Relaxed structures: HfZr3TiN5

One point defect at a time was put into HfZr3TiN5: N vacancy (site 1 of 5); N vacancy (site 2 of 5). The perfect cell has 40 atoms. Its lattice was held, and the atoms relaxed.

HfZr3TiN5 (R3m), relaxed in LDA:
{"group": "R3m", "cell": {"a": 3.149, "c": 38.46}, "sites": [["Hf", "3a", 0, 0, 0.297], ["N", "3a", 0, 0, 0.2039], ["N", "3a", 0, 0, 0.3998], ["N", "3a", 0, 0, 0.5977], ["N", "3a", 0, 0, 0.802], ["N", "3a", 0, 0, 0.9967], ["Ti", "3a", 0, 0, 0.9], ["Zr", "3a", 0, 0, 0.1006], ["Zr", "3a", 0, 0, 0.5032], ["Zr", "3a", 0, 0, 0.699]]}

A neutral N vacancy (site 1 of 5) in HfZr3TiN5 (R3m), 40-atom cell, relaxed in LDA:
{"group": "R3m", "cell": {"a": 6.298, "c": 38.46}, "sites": [["Hf", "3a", 0, 0, 0.7024], ["Hf", "9b", 0.1694, 0.3388, 0.0369], ["N", "3a", 0, 0, 0.198], ["N", "3a", 0, 0, 0.402], ["N", "3a", 0, 0, 0.6001], ["N", "3a", 0, 0, 0.7963], ["N", "9b", 0.0006, 0.5003, 0.0034], ["N", "9b", 0.001, 0.5005, 0.198], ["N", "9b", 0.001, 0.5005, 0.4023], ["N", "9b", 0.0011, 0.5006, 0.6002], ["N", "9b", 0.1668, 0.3335, 0.1293], ["Ti", "3a", 0, 0, 0.1003], ["Ti", "9b", 0.1695, 0.339, 0.4331], ["Zr", "3a", 0, 0, 0.3014], ["Zr", "3a", 0, 0, 0.4968], ["Zr", "3a", 0, 0, 0.8991], ["Zr", "9b", 0.0001, 0.5, 0.4968], ["Zr", "9b", 0.0018, 0.5009, 0.8995], ["Zr", "9b", 0.0061, 0.5031, 0.3006]]}

A neutral N vacancy (site 2 of 5) in HfZr3TiN5 (R3m), 40-atom cell, relaxed in LDA:
{"group": "R3m", "cell": {"a": 6.298, "c": 38.46}, "sites": [["Hf", "3a", 0, 0, 0.203], ["Hf", "9b", 0.0045, 0.5022, 0.2024], ["N", "3a", 0, 0, 0.1], ["N", "3a", 0, 0, 0.2963], ["N", "3a", 0, 0, 0.5036], ["N", "3a", 0, 0, 0.6982], ["N", "9b", 0.0006, 0.5003, 0.9023], ["N", "9b", 0.0009, 0.5004, 0.1003], ["N", "9b", 0.0011, 0.5006, 0.698], ["N", "9b", 0.1668, 0.3337, 0.8365], ["N", "9b", 0.169, 0.3379, 0.6288], ["Ti", "3a", 0, 0, 0.6001], ["Ti", "9b", 0.1752, 0.3505, 0.9342], ["Zr", "3a", 0, 0, 0.3993], ["Zr", "3a", 0, 0, 0.8008], ["Zr", "3a", 0, 0, 0.9965], ["Zr", "9b", 0.0008, 0.5004, 0.3993], ["Zr", "9b", 0.0012, 0.5006, 0.8013], ["Zr", "9b", 0.1679, 0.3357, 0.3302]]}
